Relaxed structures: VSnS4

In VSnS4, every Sn atom was replaced by Zr or Hf. Each began in the structure of VSnS4, and the atoms and the lattice relaxed within its symmetry.

VSnS4 (I-4), unstable to distortion according to a learned potential, relaxed in PBEsol (VASP):
{"group": "I-4", "cell": {"a": 5.397, "c": 10.212}, "sites": [["S", "8g", 0.2166, 0.7439, 0.8847], ["Sn", "2c", 0, 0.5, 0.25], ["V", "2a", 0, 0, 0]]}

VZrS4 (I-4), spin-polarized, relaxed in PBEsol (VASP):
{"group": "I-4", "cell": {"a": 5.372, "c": 10.088}, "sites": [["S", "8g", 0.2233, 0.7433, 0.8808], ["V", "2a", 0, 0, 0], ["Zr", "2c", 0, 0.5, 0.25]]}

VHfS4 (I-4), spin-polarized, relaxed in PBEsol (VASP):
{"group": "I-4", "cell": {"a": 5.377, "c": 10.053}, "sites": [["Hf", "2c", 0, 0.5, 0.25], ["S", "8g", 0.2264, 0.7461, 0.8796], ["V", "2a", 0, 0, 0]]}
